Relaxed structures: Bi2SbSe3

In Bi2SbSe3, every Se atom was replaced by S or Te. Each began in the structure of Bi2SbSe3, and the atoms and the lattice relaxed within its symmetry.

Bi2SbS3 (P-3m1), unstable to distortion according to a learned potential, relaxed in r2SCAN (VASP):
{"group": "P-3m1", "cell": {"a": 4.435, "c": 8.555}, "sites": [["Bi", "2d", "1/3", "2/3", 0.6763], ["S", "1b", 0, 0, 0.5], ["S", "2d", "1/3", "2/3", 0.1607], ["Sb", "1a", 0, 0, 0]]}

Bi2SbS3 (P-3m1), unstable to distortion according to a learned potential, relaxed in PBEsol (VASP):
{"group": "P-3m1", "cell": {"a": 4.406, "c": 8.352}, "sites": [["Bi", "2d", "1/3", "2/3", 0.6752], ["S", "1b", 0, 0, 0.5], ["S", "2d", "1/3", "2/3", 0.1596], ["Sb", "1a", 0, 0, 0]]}

Bi2SbTe3 (P-3m1), unstable to distortion according to a learned potential, relaxed in r2SCAN (VASP):
{"group": "P-3m1", "cell": {"a": 4.757, "c": 9.958}, "sites": [["Bi", "2d", "1/3", "2/3", 0.6733], ["Sb", "1a", 0, 0, 0], ["Te", "1b", 0, 0, 0.5], ["Te", "2d", "1/3", "2/3", 0.1609]]}

Bi2SbS3 (P-3m1), held on the lattice of Bi2SbSe3, relaxed in r2SCAN (VASP):
{"group": "P-3m1", "cell": {"a": 4.543, "c": 9.161}, "sites": [["Bi", "2d", "1/3", "2/3", 0.6778], ["S", "1b", 0, 0, 0.5], ["S", "2d", "1/3", "2/3", 0.1628], ["Sb", "1a", 0, 0, 0]]}

Bi2SbS3 (P-3m1), held on the lattice of Bi2SbSe3, relaxed in PBEsol (VASP):
{"group": "P-3m1", "cell": {"a": 4.513, "c": 8.968}, "sites": [["Bi", "2d", "1/3", "2/3", 0.6764], ["S", "1b", 0, 0, 0.5], ["S", "2d", "1/3", "2/3", 0.161], ["Sb", "1a", 0, 0, 0]]}
